Crystal record: LuClI2 (P21/m)

This crystal was built from LaBrI2 (P21/m) by replacing La by Lu, then replacing Br by Cl.

Structure relaxed by r2SCAN+D3(BJ) in our DFT code. Also run on that structure: the hybrid DD-RSH-CAM+SOC (our DFT code). Relaxed separately: the hybrid HSE06+D3(BJ) (our DFT code) and rVV10 (our DFT code).

Computing times, on virtual CPUs of a shared AMD EPYC server
Method | k-points | One run
r2SCAN+D3(BJ) (our DFT code) | 3×6×3 | 68 s on 1 CPU
r2SCAN+D3(BJ) (VASP) | 3×6×3 | not given
rVV10 (our DFT code) | 3×6×3 | 45 s on 1 CPU
r2SCAN+rVV10 (VASP) | 3×6×3 | not given
mTASK (VASP) | 3×6×3 | not given
DD-RSH-CAM+SOC (our DFT code) | 2×4×2 | 13 min on 4 CPUs
HSE06+D3(BJ) (our DFT code) | 2×4×2 | 87 s on 1 CPU
One run is the wall time to compute the 8-atom cell from scratch, at fixed geometry with those k-points, plus any analysis of its bands, orbitals and charges, which differs between methods. One run of DD-RSH-CAM+SOC (our DFT code) leaves out the run for its permittivity. Semilocal runs correct the energies, forces and stresses of HSE06+D3(BJ) (our DFT code) for a coarse k-mesh, and a single run's time leaves them out.

The formation energy's elemental references include the I2 molecule. HSE06+D3(BJ) (our DFT code): In tests on layered crystals, this functional made a layer's own lattice about 1% too small, and put the layers about 3% too close. DD-RSH-CAM is a range-separated dielectric-dependent hybrid on PBE, with full exact exchange at short range and a share 1/ε∞ at long range. Its range is here the published mean, and isn't fitted. By the cell's electronic permittivity in r2SCAN, 1/ε∞ is 24.2%. The HSE06+D3(BJ) k-mesh is coarse, which can put its gap about 0.05 eV off.

Band gap (eV): r2SCAN+D3(BJ) gives 2.92, HSE06+D3(BJ) gives 3.46, rVV10 gives 2.42, DD-RSH-CAM+SOC gives 4.11
Formation energy (eV/atom): r2SCAN+D3(BJ) gives −2.022, HSE06+D3(BJ) gives −2.059, rVV10 gives −1.885
Volume per atom (Å³): r2SCAN+D3(BJ) gives 34.36, HSE06+D3(BJ) gives 32.17, rVV10 gives 34.12
Bulk modulus (GPa): HSE06+D3(BJ) gives 19, rVV10 gives 19
Shear modulus (GPa): HSE06+D3(BJ) gives 9, rVV10 gives 8

In r2SCAN+D3(BJ) the gap is indirect; the valence edge is mainly I p; the conduction edge is mainly Lu d.

At 0 K, r2SCAN+D3(BJ) finds no imaginary vibration at the zone centre.

The crystal is monoclinic, P21/m (No. 11), with a = 7.855 Å, b = 3.891 Å, c = 9.644 Å, β = 111.2°. Its sites are Cl 2e (0.174, 1/4, 0.548); I 2e (0.850, 1/4, 0.135), 2e (0.374, 1/4, 0.281); Lu 2e (0.112, 3/4, 0.339). Lu has 3 Cl at 2.72 to 2.83 and 4 I at 2.99 to 3.03 Å.